Relaxed structures from a DFT study of As on F's site in CaF2 (Fm-3m)

They can include metastable forms and reference structures, such as a clean host or a free molecule. Learned potentials proposed many of the starting structures, and made any amorphous part.

A periodic cell (AsCa39F77, charge +3, atomic moments summing to 0.6 μB), relaxed in r2SCAN:
117
Lattice="-8.1575 5.4383 8.1575 -8.1575 -8.1575 5.4383 8.1575 5.4383 8.1575" pbc="T T T"
F -1.465 -1.416 1.39
Ca -2.757 -0.004 2.741
F -4.05 -4.051 4.066
F -4.091 -1.377 4.085
F -1.398 -1.357 4.106
F -4.076 1.335 4.088
F -1.295 1.343 4.065
F 1.37 1.298 4.059
Ca -5.332 -5.28 5.442
Ca -5.446 -0.045 5.422
Ca -2.662 2.67 5.399
Ca -2.713 -2.694 5.466
Ca -0.022 -0.049 5.491
Ca 2.714 2.806 5.524
F -6.808 -6.804 6.327
F -4.028 4.064 6.716
F -6.758 -4.092 6.803
F -4.021 -4.084 6.835
F -6.788 -1.368 6.813
F -4.087 -1.375 6.81
F -1.359 -1.366 6.833
F -4.08 1.341 6.775
F -1.357 1.338 6.794
F -6.814 1.387 6.784
F 1.371 1.368 6.754
F -1.343 4.059 6.769
F 1.365 4.115 6.803
F 4.081 4.108 6.815
F -6.797 4.275 6.765
Ca -5.436 2.742 7.911
Ca -8.209 -5.393 8.12
Ca -2.749 0.002 8.145
Ca 0.02 2.732 8.114
Ca -2.679 5.388 8.115
Ca -5.427 -2.733 8.183
Ca -8.143 -0.01 8.169
Ca 2.727 5.445 8.189
F -4.046 3.999 9.439
F -9.49 -4.086 9.495
F -6.792 -4.132 9.52
F -4.035 -4.14 9.539
F -9.508 -1.365 9.523
F -6.789 -1.377 9.52
F -4.065 -1.381 9.524
F -1.378 -1.337 9.511
F -9.547 1.311 9.514
F -1.378 1.381 9.471
F 1.338 1.365 9.482
F -6.91 3.942 9.476
F -1.32 4.102 9.492
F 1.359 4.076 9.514
F 4.059 4.063 9.514
F -6.732 1.419 9.585
F -4.146 1.451 9.575
Ca -0.074 0.063 10.779
Ca 2.721 2.715 10.849
As -5.44 6.299 10.804
Ca -8.166 -2.718 10.87
Ca -2.684 -2.722 10.888
Ca -5.421 -0.137 10.885
Ca -10.909 -0.038 10.872
Ca -8.41 2.663 10.911
Ca -2.5 2.746 10.873
Ca -5.453 3.058 10.894
Ca 0.026 5.445 10.87
F -4.156 6.742 12.137
F -9.57 -1.378 12.229
F -6.799 -1.353 12.246
F -1.146 -1.385 12.23
F -3.998 -1.346 12.24
F 1.364 1.161 12.207
F -6.737 1.42 12.184
F -4.137 1.445 12.176
F -1.349 1.35 12.223
F 1.371 3.999 12.229
F -1.417 6.805 12.244
F 1.345 6.764 12.249
F -12.445 -1.373 12.256
F -9.55 1.307 12.276
F -6.86 3.955 12.348
F -4.012 3.994 12.298
F -1.297 4.087 12.252
Ca -8.147 -0.011 13.6
Ca -2.688 -0.011 13.593
Ca 0.04 2.701 13.609
Ca -2.668 5.383 13.638
Ca -0.014 8.14 13.584
Ca -5.428 2.705 13.855
F -4.057 -1.364 14.948
F -9.514 -1.348 14.946
F -1.34 1.351 14.928
F -4.08 6.796 14.876
F -12.141 -1.365 14.964
F -6.79 -1.361 14.955
F -1.35 -1.388 14.967
F -6.796 1.337 14.988
F -4.033 1.325 14.957
F -9.462 1.394 14.966
F -4.054 4.09 15.013
F -1.324 4.05 14.959
F -1.352 6.767 14.966
F -1.388 9.457 14.959
F -6.789 4.085 15.094
Ca -5.425 -0.057 16.319
Ca -10.732 0.089 16.314
Ca -2.67 2.711 16.316
Ca -5.427 5.466 16.339
Ca -2.765 8.112 16.296
Ca -8.146 2.73 16.372
Ca -0.143 10.726 16.38
F -4.024 1.309 17.621
F -6.764 1.32 17.664
F -9.472 1.387 17.706
F -4.062 4.05 17.662
F -4.09 6.775 17.668
F -6.783 4.071 17.913
Ca -5.331 2.62 18.915

A periodic cell (AsCa39F77, charge +6), relaxed in r2SCAN:
117
Lattice="-8.1575 5.4383 8.1575 -8.1575 -8.1575 5.4383 8.1575 5.4383 8.1575" pbc="T T T"
F -1.293 -1.299 1.378
Ca -2.81 -0.115 2.832
F 1.363 1.381 3.098
F -3.864 -3.868 3.836
F -1.29 1.373 4.014
F -4.121 -1.396 4.117
F -1.366 -1.359 4.13
F -4.066 1.303 4.09
Ca -5.056 -5.056 5.032
F -6.792 -6.814 5.054
Ca -5.462 -0.093 5.419
Ca -2.659 -2.678 5.504
Ca -2.769 2.656 5.476
Ca 2.837 2.864 5.526
Ca -0.083 -0.105 5.565
F 1.368 1.386 6.459
F 1.401 4.146 6.741
F -8.531 -6.793 6.793
As -6.793 -6.793 6.795
F -6.792 -5.052 6.78
F -4.142 -4.142 6.79
F -6.799 -1.702 6.772
F -4.067 -1.397 6.824
F -6.762 1.255 6.798
F -4.075 1.285 6.764
F -1.363 1.335 6.759
F -4.063 4.031 6.798
F -1.312 4.046 6.762
F 4.094 4.154 6.847
F -1.356 -1.393 6.879
F -6.8 4.073 6.88
Ca -2.621 5.332 8.043
Ca -5.344 2.594 8.055
Ca 0.034 2.745 8.062
Ca -8.14 0.002 8.162
Ca -2.718 0.003 8.158
Ca -5.347 -2.595 8.265
Ca -8.533 -5.032 8.534
F -6.804 -4.074 9.444
F -1.357 1.4 9.439
F 1.334 1.366 9.413
F 1.355 4.108 9.437
F -4.062 -4.029 9.516
F -9.473 -1.308 9.477
F -6.764 -1.258 9.522
F -9.499 1.401 9.541
F -4.068 1.4 9.492
F -6.8 1.697 9.545
F -1.365 4.068 9.457
F 4.112 4.086 9.514
F -4.145 4.153 9.535
F -6.793 5.061 9.532
F -4.075 -1.282 9.551
F -1.364 -1.332 9.554
F -9.723 -3.832 9.722
Ca -0.089 0.111 10.749
Ca 2.69 2.797 10.74
Ca -2.771 -2.654 10.841
Ca -10.793 -0.011 10.791
Ca -2.662 2.684 10.814
Ca -0.02 5.436 10.816
Ca -5.461 0.094 10.899
Ca -8.119 -2.583 10.953
Ca -8.265 2.633 11.023
Ca -5.059 5.069 11.287
F -9.536 -1.356 12.244
F -4.066 -1.297 12.223
F 1.367 1.285 12.234
F -4.121 1.402 12.204
F -1.368 1.363 12.185
F 1.328 4.024 12.169
F -1.369 4.126 12.165
F -6.79 4.156 12.242
F 1.371 6.715 12.211
F -4.137 6.822 12.182
F -1.381 6.796 12.235
F -12.293 -1.373 12.299
F -1.291 -1.37 12.303
F -6.786 -1.278 12.268
F -9.521 1.313 12.316
F -6.827 1.414 12.304
F -3.87 3.877 12.481
Ca -2.811 0.118 13.485
Ca -0.109 2.807 13.454
Ca 0.04 8.021 13.525
Ca -5.41 -2.656 13.595
Ca -8.174 0.005 13.662
Ca -5.468 2.645 13.734
Ca -2.636 5.453 13.691
F -1.563 9.271 14.751
F -1.296 1.302 14.938
F -1.342 4.041 14.939
F -4.087 6.816 14.918
F -13.212 -1.354 14.957
F -9.824 -1.357 14.958
F -6.794 -1.357 14.955
F -3.763 -1.355 14.959
F -6.803 1.334 15.04
F -9.52 1.373 15.016
F -4.046 1.356 14.96
F -4.114 4.125 15.007
F -1.313 6.749 15.007
F -6.823 4.076 15.059
Ca -0.375 10.472 15.939
Ca -5.412 -0.06 16.32
Ca -2.792 2.813 16.304
Ca -5.448 5.438 16.317
Ca -2.791 8.067 16.33
Ca -10.774 0.112 16.435
Ca -8.125 2.698 16.412
F -4.065 1.289 17.633
F -4.117 6.754 17.628
F -6.756 1.296 17.734
F -9.467 1.399 17.718
F -4.085 4.062 17.716
F -6.79 4.054 18.017
Ca -5.323 2.58 18.951

A periodic cell (AsCa39F77, charge +5, atomic moments summing to 0.9 μB), relaxed in r2SCAN:
117
Lattice="-8.1575 5.4383 8.1575 -8.1575 -8.1575 5.4383 8.1575 5.4383 8.1575" pbc="T T T"
F -1.377 -1.376 1.35
Ca -2.771 -0.032 2.679
F 1.313 1.334 3.079
F -4.013 -4.002 4.029
F -4.093 -1.364 4.037
F -1.35 -1.327 4.039
F -4.08 1.342 4.066
F -1.364 1.323 4.148
Ca -5.409 -5.407 4.857
Ca -2.645 -2.622 5.323
Ca -5.448 -0.038 5.365
Ca -0.096 -0.078 5.541
Ca -2.789 2.677 5.488
Ca 2.826 2.857 5.728
F 1.366 1.405 6.549
F -6.844 -5.062 6.745
F 1.355 4.173 6.669
F -6.785 -1.641 6.782
F -4.036 -1.47 6.77
F -1.379 -1.378 6.817
F -6.786 1.216 6.787
F -4.101 1.266 6.787
F -1.363 1.364 6.814
F -6.812 4.005 6.8
F -4.098 4.026 6.806
F -1.342 4.06 6.768
F 4.124 4.178 6.839
F -4.438 -4.412 6.914
As -5.605 -5.584 7.988
Ca -5.453 2.633 8.099
Ca 0.002 2.725 8.126
Ca -2.652 5.324 8.068
Ca -8.733 -5.394 8.183
Ca -8.158 -0.017 8.178
Ca -2.692 0.039 8.166
Ca -5.329 -2.403 8.262
F -6.673 -4.404 9.149
F 1.358 1.377 9.438
F 1.341 4.121 9.435
F -4.135 -4.1 9.458
F -9.521 -1.338 9.527
F -1.366 -1.339 9.509
F -9.504 1.352 9.511
F -6.804 1.358 9.522
F -4.084 1.393 9.516
F -1.344 1.375 9.494
F -6.843 4.124 9.478
F -4.019 4.086 9.476
F -1.335 4.077 9.482
F 4.057 4.106 9.472
F -9.527 -3.987 9.598
F -6.802 -1.435 9.564
F -4.035 -1.278 9.576
Ca -10.836 0.024 10.824
Ca -0.045 0.01 10.82
Ca -2.666 2.684 10.845
Ca 2.696 2.8 10.769
Ca -0.026 5.446 10.833
Ca -2.679 -2.636 10.926
Ca -5.452 0.085 10.938
Ca -8.201 2.696 10.862
Ca -5.41 4.877 10.925
Ca -8.243 -2.589 10.973
F -4.441 6.945 11.897
F -4.102 -1.308 12.227
F -1.364 -1.344 12.23
F -9.517 1.378 12.225
F -4.091 1.434 12.246
F -1.368 1.356 12.206
F 1.311 1.426 12.192
F -1.382 4.117 12.195
F 1.325 4.089 12.175
F 1.308 6.773 12.222
F -12.173 -1.429 12.251
F -9.543 -1.322 12.282
F -6.836 -1.277 12.253
F -6.811 1.438 12.26
F -6.847 4.113 12.338
F -4.003 4.084 12.339
F -1.475 6.801 12.293
Ca -2.771 0.033 13.541
Ca -0.095 2.801 13.465
Ca -5.463 -2.61 13.617
Ca -8.178 0.062 13.593
Ca 0.033 8.1 13.626
Ca -5.449 2.69 13.707
Ca -2.63 5.361 13.713
F -13.227 -1.394 14.917
F -1.305 -1.403 14.898
F -9.636 1.416 14.944
F -1.363 1.439 14.893
F -4.035 6.814 14.854
F -1.396 9.464 14.912
F -9.793 -1.349 14.98
F -6.901 -1.317 14.955
F -4.065 -1.323 14.953
F -6.859 1.376 14.99
F -4.064 1.365 14.987
F -6.81 4.113 15.015
F -4.076 4.104 15.007
F -1.322 4.058 14.978
F -1.334 6.771 14.993
Ca -0.116 10.746 16.201
Ca -5.458 -0.007 16.326
Ca -5.439 5.43 16.34
Ca -2.695 8.146 16.343
Ca -10.593 0.124 16.432
Ca -8.122 2.764 16.365
Ca -2.781 2.774 16.357
F -4.088 6.806 17.648
F -6.808 1.334 17.685
F -4.06 1.338 17.684
F -9.475 1.423 17.739
F -6.785 4.091 17.746
F -4.1 4.092 17.728
Ca -5.448 2.633 19.008
F -6.847 4.004 20.47

A periodic cell (AsCa20F39, charge -2), relaxed in r2SCAN:
60
Lattice="-2.7192 5.4383 8.1575 8.1575 5.4383 2.7192 -8.1575 5.4383 -2.7192" pbc="T T T"
F -4.078 4.08 -1.31
Ca -5.548 5.535 -0.105
Ca -2.724 8.052 0.049
Ca -2.757 2.618 0.053
Ca -0.165 10.641 0.055
Ca -0.061 5.101 0.292
As 1.007 2.018 0.872
F 1.453 6.748 1.118
F -4.183 4.094 1.324
F -1.458 6.63 1.344
F -4.121 6.759 1.339
F 4.113 6.785 1.403
F -1.365 9.223 1.439
F -4.063 9.447 1.37
F 1.326 9.406 1.386
F -6.779 6.84 1.493
F -1.65 3.796 1.592
F -6.639 9.541 1.665
F 0.378 5.067 2.49
Ca 2.672 5.399 2.747
Ca -0.011 7.986 2.742
Ca -2.747 10.777 2.73
Ca -2.774 5.372 2.758
Ca -5.368 8.101 2.822
Ca -0.014 2.932 3.118
F 6.158 6.141 3.55
F -1.387 12.217 3.915
F -4.076 6.718 4.033
F -1.473 6.738 4.04
F 1.416 6.839 4.046
F 1.329 9.545 4.005
F -1.34 9.519 4.063
F -9.471 9.765 4.142
F 3.916 6.784 4.172
F -3.982 9.405 4.176
F -6.716 9.503 4.189
F -3.964 12.14 4.153
F -1.457 4.141 4.326
Ca 2.699 8.206 5.367
Ca 0.014 10.903 5.385
Ca 0.075 5.547 5.459
Ca -5.286 10.755 5.52
Ca -2.741 13.526 5.456
Ca -2.483 8.192 5.643
F -0.29 7.76 5.916
F -1.079 12.579 6.509
F -3.839 6.624 6.589
F 1.52 9.692 6.69
F 1.706 6.638 6.786
F 4.075 9.417 6.807
F -1.405 9.948 6.806
F -6.567 12.19 6.763
F -4.104 9.365 6.917
F -3.874 12.072 6.894
F 1.45 12.261 6.904
Ca 0.537 8.153 7.96
Ca 0.038 13.65 8.145
Ca 2.791 10.914 8.179
F 4.008 9.326 9.497
F 1.369 9.567 9.515

A periodic cell (AsCa39F77, charge -2), relaxed in r2SCAN:
117
Lattice="-8.1575 5.4383 8.1575 -8.1575 -8.1575 5.4383 8.1575 5.4383 8.1575" pbc="T T T"
Ca -2.739 -0.015 2.705
F -3.827 -3.918 3.932
F -4.042 -1.307 4.098
F -1.316 -1.332 4.075
F -4.07 1.404 4.096
F -1.409 1.396 4.055
F 1.367 1.399 4.202
Ca -2.662 -2.642 5.434
Ca -5.402 0.05 5.417
Ca 0.031 0.015 5.422
Ca -2.756 2.728 5.491
Ca 2.783 2.683 5.509
As -7.192 -6.22 6.293
F -6.675 -1.257 6.698
F -4.096 -3.975 6.756
F -4.025 -1.322 6.81
F -1.324 -1.327 6.759
F -6.779 1.427 6.799
F -4.067 1.374 6.837
F -1.341 1.37 6.797
F -4.086 4.07 6.818
F 4.088 4.065 6.811
F 1.378 1.347 6.86
F -1.325 4.051 6.877
F 1.379 4.076 6.898
F -7.732 -3.085 7.838
Ca -8.104 -0.093 8.115
Ca -5.488 -2.702 8.188
Ca -2.684 0.008 8.179
Ca -5.43 2.748 8.171
Ca 0.031 2.705 8.203
Ca -2.629 5.389 8.204
Ca 2.769 5.454 8.188
Ca -8.183 -5.2 8.504
F -1.421 -1.404 9.404
F -4.042 -4.086 9.489
F -9.471 -1.369 9.52
F -4.091 -1.353 9.507
F -9.446 1.262 9.476
F -6.748 1.332 9.508
F -4.035 1.385 9.527
F 1.379 1.413 9.542
F -6.81 3.998 9.498
F -4.064 4.096 9.53
F 1.377 4.105 9.531
F 4.081 4.057 9.519
F -6.742 -1.301 9.582
F -1.31 1.335 9.574
F -9.537 3.82 9.607
F -1.322 4.053 9.578
F -9.626 -3.978 9.74
F -6.642 -4.058 9.786
Ca -5.535 5.591 10.739
Ca -2.703 -2.731 10.829
Ca -10.797 -0.019 10.81
Ca -8.093 -2.678 10.919
Ca -5.381 0.017 10.888
Ca -8.1 2.669 10.892
Ca -2.682 2.715 10.919
Ca 2.746 2.758 10.879
Ca 0.03 5.429 10.916
Ca 0.194 0.056 11.052
F -1.195 -1.487 11.97
F -11.912 -1.489 12.192
F -4.029 -1.374 12.201
F -4.032 1.348 12.245
F -9.428 1.351 12.242
F -6.736 1.357 12.244
F -6.771 4.108 12.195
F -4.055 4.079 12.217
F 1.435 4.21 12.194
F -4.078 6.797 12.218
F -1.369 6.783 12.232
F 1.364 6.855 12.241
F -9.381 -1.355 12.258
F -6.711 -1.34 12.271
F -1.331 1.341 12.287
F -1.308 4.039 12.284
F 1.494 1.662 12.379
Ca -13.161 0.063 13.332
Ca -2.662 -0.091 13.573
Ca -8.12 0 13.613
Ca -5.411 2.75 13.576
Ca -2.717 5.406 13.574
Ca 0.011 8.143 13.567
Ca -0.016 2.561 13.79
F -2.081 -2.077 14.313
F -12.072 -1.338 14.908
F -9.551 1.36 14.927
F -6.833 1.386 14.943
F -4.158 1.4 14.945
F -6.788 4.085 14.907
F -1.405 4.054 14.937
F -1.327 6.729 14.938
F -1.448 9.355 14.86
F 1.34 9.604 14.893
F -9.463 -1.36 14.978
F -6.828 -1.351 14.976
F -4.236 -1.289 15.031
F -4.091 4.091 14.953
F -4.053 6.751 14.962
F -1.614 1.166 15.104
Ca -10.877 0.002 16.308
Ca -5.464 0.058 16.321
Ca -8.187 2.719 16.286
Ca -2.712 2.708 16.317
Ca -2.721 8.086 16.318
Ca -0.205 10.607 16.295
Ca -5.462 5.407 16.385
F -9.495 1.326 17.637
F -6.903 4.013 17.568
F -4.021 4.062 17.615
F -4.051 6.78 17.64
F -6.805 1.384 17.674
F -4.105 1.374 17.693
Ca -5.393 2.796 19.019
F -5.781 4.988 19.449

A periodic cell (AsCa39F77, charge -2), relaxed in r2SCAN:
117
Lattice="-8.1575 5.4383 8.1575 -8.1575 -8.1575 5.4383 8.1575 5.4383 8.1575" pbc="T T T"
Ca 0.064 0.104 0.176
F -1.356 -1.345 1.365
Ca -2.81 -0.057 2.681
F -4.039 -4.049 4.048
F -4.098 -1.376 4.07
F -1.344 -1.384 4.062
F -1.719 1.223 4.132
F -4.21 1.362 4.083
Ca 2.417 2.708 5.065
F 0.093 2.491 5.177
Ca -0.031 0.109 5.337
Ca -5.387 -5.398 5.449
Ca -2.694 -2.722 5.434
Ca -5.469 -0.009 5.431
Ca -2.749 2.701 5.529
F -6.373 -3.564 6.3
F 1.508 1.241 6.712
F 1.415 4.132 6.736
F -3.904 -4.114 6.793
F -4.071 -1.356 6.769
F -1.349 -1.364 6.774
F -6.856 -1.188 6.819
F -4.094 1.322 6.812
F -6.792 1.424 6.78
F -6.795 4.106 6.826
F -4.086 4.076 6.792
F -1.351 4.075 6.846
F 4.082 4.062 6.776
F -1.421 1.288 6.879
As -6.67 -6.511 7.616
Ca 0.071 2.674 7.993
Ca -5.432 -2.719 8.09
Ca -5.428 2.679 8.134
Ca -2.632 5.406 8.128
Ca 2.721 5.409 8.114
Ca -2.718 -0.06 8.167
Ca -8.157 0.052 8.182
Ca -8.745 -5.301 8.436
F -6.991 -3.779 9.314
F 1.362 1.344 9.414
F -3.907 3.882 9.426
F -4.138 -4.098 9.503
F -4.073 -1.401 9.513
F -1.365 -1.407 9.516
F -9.526 -1.267 9.502
F -6.794 -1.269 9.532
F -4.051 1.284 9.522
F -1.317 1.297 9.513
F -9.512 1.418 9.533
F -6.781 1.353 9.528
F -6.695 3.933 9.518
F -1.272 4.019 9.502
F 1.378 4.05 9.464
F 4.058 4.047 9.485
F -9.84 -3.819 9.706
Ca 2.701 2.689 10.848
Ca 0.019 5.423 10.844
Ca -2.735 -2.769 10.893
Ca -8.172 -2.7 10.879
Ca 0.014 -0.052 10.867
Ca -10.866 0.027 10.885
Ca -5.435 -0.016 10.865
Ca -2.609 2.628 10.855
Ca -8.125 2.763 10.884
Ca -5.115 5.119 10.863
F 1.328 1.337 12.057
F -12.195 -1.364 12.241
F -4.08 -1.377 12.219
F -9.497 -1.338 12.223
F -6.796 -1.342 12.241
F -4.083 1.317 12.223
F -9.485 1.36 12.24
F -6.781 1.367 12.237
F -1.314 4.079 12.209
F 1.377 4.086 12.195
F -1.357 6.78 12.239
F 1.301 6.8 12.235
F -1.365 -1.365 12.251
F -1.346 1.327 12.256
F -3.904 3.901 12.328
F -6.702 4.083 12.293
F -4.069 6.68 12.336
Ca -8.14 0.003 13.598
Ca -2.751 -0.004 13.58
Ca -5.442 2.693 13.622
Ca 0.012 2.751 13.567
Ca -2.687 5.449 13.632
Ca -0.012 8.192 13.611
F -9.402 -1.369 14.94
F -6.783 -1.379 14.939
F -4.176 -1.37 14.94
F -11.927 -1.563 14.999
F -1.613 -1.321 14.98
F -9.46 1.345 14.958
F -6.783 1.34 14.961
F -4.085 1.353 14.968
F -1.418 1.482 14.966
F -6.82 4.044 14.959
F -4.117 4.072 14.957
F -1.376 4.113 14.969
F -3.993 6.742 15.017
F -1.324 6.823 14.962
F -1.346 9.533 14.97
Ca -10.912 -0.06 16.339
Ca -5.477 -0.013 16.328
Ca -8.166 2.716 16.298
Ca -2.804 2.812 16.321
Ca -5.424 5.439 16.295
Ca -2.73 8.169 16.278
F -9.554 1.34 17.672
F -6.849 1.369 17.683
F -4.19 1.356 17.668
F -6.794 4.061 17.671
F -4.097 4.103 17.702
F -4.072 6.793 17.688
Ca -5.454 2.727 19.066
F -6.78 4.084 20.401

A periodic cell (AsCa20F39, charge -2), relaxed in r2SCAN:
60
Lattice="-2.7192 5.4383 8.1575 8.1575 5.4383 2.7192 -8.1575 5.4383 -2.7192" pbc="T T T"
Ca -5.406 5.471 -0.065
Ca -2.696 2.699 0.025
Ca -2.665 8.084 0.01
Ca 0.072 0.117 0.055
F -4.048 4.04 1.338
F -1.373 6.777 1.348
F -4.094 9.436 1.322
F -1.369 9.535 1.34
F -4.144 6.761 1.415
F 1.379 9.49 1.354
As 1.438 2.16 1.466
F -1.39 4.139 1.466
F 1.258 6.763 1.512
F 4.143 6.767 1.453
F -7.113 6.976 1.713
Ca 2.73 5.178 2.5
Ca -2.768 5.459 2.719
Ca -5.522 8.176 2.664
Ca -0.019 8.21 2.72
Ca -2.81 10.802 2.7
Ca -0.423 2.721 3.069
F 3.937 6.67 4.033
F -1.41 6.825 3.975
F -1.409 9.501 4.01
F 1.345 9.623 4.013
F 1.274 4.218 4.073
F -4.104 6.784 4.063
F 1.257 6.913 4.138
F -6.798 9.525 4.082
F -4.118 9.462 4.054
F -4.126 12.221 4.062
F 6.529 6.804 4.211
F -9.467 9.517 4.16
F -1.605 12.116 4.239
F -1.523 4.218 4.276
Ca 2.772 8.134 5.321
Ca -2.757 8.105 5.389
Ca -5.388 10.811 5.444
Ca 0.016 5.465 5.456
Ca -0.051 10.897 5.524
Ca -2.789 13.615 5.555
F 1.592 9.66 6.543
F -1.357 6.773 6.574
F -1.433 9.454 6.552
F -4.07 6.792 6.812
F 1.464 6.774 6.753
F -6.789 9.429 6.786
F -4.076 9.471 6.823
F 4.094 9.477 6.802
F -3.945 12.15 6.828
F -1.377 12.301 6.824
F -6.481 12.041 6.881
F 1.433 12.313 6.922
Ca 0.259 8.361 7.773
Ca -2.567 10.712 8.181
Ca 2.736 10.898 8.172
Ca -0.019 13.489 8.231
F -0.204 10.581 8.33
F 1.643 9.376 9.442
F 4.162 9.546 9.564

A periodic cell (AsCa20F39, charge +2), relaxed in r2SCAN:
60
Lattice="-2.7192 5.4383 8.1575 8.1575 5.4383 2.7192 -8.1575 5.4383 -2.7192" pbc="T T T"
F -4.202 6.802 -1.31
As -5.723 7.876 -0.314
Ca -2.651 2.655 -0.049
Ca -0.047 5.486 -0.016
Ca -5.337 5.05 0.061
Ca -2.702 8.192 0.063
F -6.785 6.825 1.186
F -1.387 4.14 1.337
F -4.16 6.659 1.315
F 1.37 9.587 1.33
F -3.985 3.948 1.399
F 1.376 3.992 1.403
F -1.404 6.816 1.392
F 1.354 6.778 1.365
F -1.329 9.513 1.367
F -4.017 9.576 1.43
Ca -2.759 5.468 2.749
Ca 2.762 5.493 2.748
Ca -0.012 8.125 2.734
Ca -2.683 10.867 2.746
Ca -0.367 2.842 2.803
Ca -5.419 8.216 2.75
F 1.217 4.031 4.043
F -4.095 6.83 4.044
F -1.353 6.808 4.128
F 1.387 6.753 4.095
F 4.168 6.777 4.061
F 6.949 6.795 4.063
F -9.547 9.493 4.079
F -6.806 9.527 4.063
F -4.069 9.517 4.097
F -1.342 9.519 4.078
F 1.359 9.457 4.079
F -4.069 12.208 4.093
F -1.4 12.262 4.118
F -1.499 4.145 4.157
Ca 2.781 8.092 5.434
Ca -2.733 8.16 5.426
Ca -5.412 10.835 5.423
Ca -0.03 10.907 5.398
Ca -0.03 5.429 5.46
Ca -2.806 13.592 5.488
F 1.405 9.582 6.652
F 1.338 12.263 6.701
F -4.066 6.762 6.751
F 1.398 6.774 6.786
F -6.743 9.439 6.762
F -4.057 9.508 6.803
F 4.043 9.508 6.803
F -1.382 9.574 6.764
F -4.181 12.237 6.829
F -1.405 12.235 6.795
F -1.374 6.786 6.905
Ca 0.072 8.248 7.774
Ca 2.709 10.897 8.093
Ca -0.013 13.561 8.112
Ca -2.776 16.235 8.089
F 1.28 9.442 9.371
F 3.989 9.513 9.523
F 1.36 12.194 9.484

A periodic cell (AsCa39F77, charge +4), relaxed in r2SCAN:
117
Lattice="-8.1575 5.4383 8.1575 -8.1575 -8.1575 5.4383 8.1575 5.4383 8.1575" pbc="T T T"
F -1.359 -1.375 1.356
Ca -2.751 -0.04 2.698
F 1.32 1.321 3.118
F -4.004 -4.002 3.953
F -4.094 -1.368 4.057
F -1.363 -1.362 4.062
F -4.074 1.339 4.067
F -1.359 1.316 4.145
Ca -5.369 -5.379 4.909
Ca -2.682 -2.68 5.368
Ca -5.446 -0.033 5.383
Ca -0.095 -0.097 5.528
Ca -2.783 2.681 5.478
Ca 2.837 2.838 5.674
F 1.37 1.383 6.545
F -6.835 -5.032 6.746
F 1.379 4.137 6.717
F -4.296 -4.279 6.759
F -6.79 -1.629 6.783
F -4.051 -1.42 6.782
F -1.385 -1.394 6.819
F -6.786 1.239 6.788
F -4.097 1.295 6.791
F -1.362 1.344 6.81
F -6.805 4.016 6.803
F -4.089 4.035 6.801
F -1.328 4.043 6.758
F 4.129 4.147 6.842
As -5.564 -5.557 8.021
Ca -5.447 2.651 8.11
Ca 0.01 2.716 8.115
Ca -2.638 5.328 8.053
Ca -8.672 -5.368 8.218
Ca -8.156 -0.02 8.152
Ca -2.697 0.023 8.166
Ca -5.326 -2.467 8.254
F -6.815 -4.277 9.287
F 1.365 1.364 9.436
F 1.351 4.107 9.444
F -4.068 -4.056 9.514
F -9.498 -1.354 9.493
F -6.778 -1.393 9.541
F -1.351 -1.348 9.511
F -9.492 1.352 9.499
F -6.798 1.37 9.516
F -4.077 1.386 9.512
F -1.333 1.361 9.492
F -6.816 4.133 9.497
F -4.006 4.076 9.479
F -1.331 4.066 9.472
F 4.078 4.099 9.482
F -9.611 -3.997 9.588
F -4.036 -1.291 9.567
Ca -10.812 0.004 10.807
Ca -0.028 0 10.835
Ca -2.66 2.664 10.848
Ca 2.71 2.793 10.769
Ca -0.018 5.446 10.831
Ca -8.194 -2.654 10.91
Ca -2.677 -2.655 10.918
Ca -5.442 0.061 10.921
Ca -8.193 2.686 10.875
Ca -5.364 4.929 10.951
F -4.281 6.775 12.047
F -12.153 -1.411 12.234
F -9.502 -1.361 12.24
F -1.35 -1.356 12.234
F -6.809 -1.317 12.237
F -4.084 -1.332 12.232
F -1.355 1.349 12.209
F -9.515 1.352 12.235
F -4.082 1.375 12.243
F 1.332 1.43 12.19
F -1.383 4.119 12.181
F 1.334 4.093 12.181
F 1.335 6.775 12.22
F -6.802 1.407 12.253
F -4.001 3.982 12.326
F -6.831 4.087 12.327
F -1.415 6.803 12.261
Ca -0.095 2.801 13.467
Ca -5.442 -2.642 13.61
Ca -8.172 0.03 13.585
Ca -2.748 0.014 13.55
Ca -2.681 5.402 13.648
Ca 0.039 8.105 13.615
Ca -5.439 2.662 13.69
F -13.176 -1.4 14.911
F -1.283 -1.39 14.921
F -6.876 -1.337 14.943
F -1.354 1.442 14.906
F -1.349 4.085 14.936
F -4.047 6.814 14.9
F -1.372 9.476 14.927
F -9.776 -1.352 14.957
F -4.053 -1.34 14.958
F -9.579 1.391 14.96
F -6.833 1.356 14.981
F -4.055 1.351 14.98
F -6.809 4.091 15.004
F -4.092 4.104 14.977
F -1.346 6.779 14.967
Ca -0.085 10.771 16.219
Ca -5.453 -0.016 16.32
Ca -2.783 2.78 16.328
Ca -5.433 5.427 16.317
Ca -2.692 8.145 16.334
Ca -10.636 0.108 16.42
Ca -8.123 2.741 16.353
F -4.079 6.798 17.63
F -6.801 1.337 17.683
F -4.089 1.337 17.672
F -9.468 1.405 17.733
F -6.777 4.084 17.735
F -4.094 4.088 17.707
Ca -5.441 2.646 19.014
F -6.815 4.028 20.475
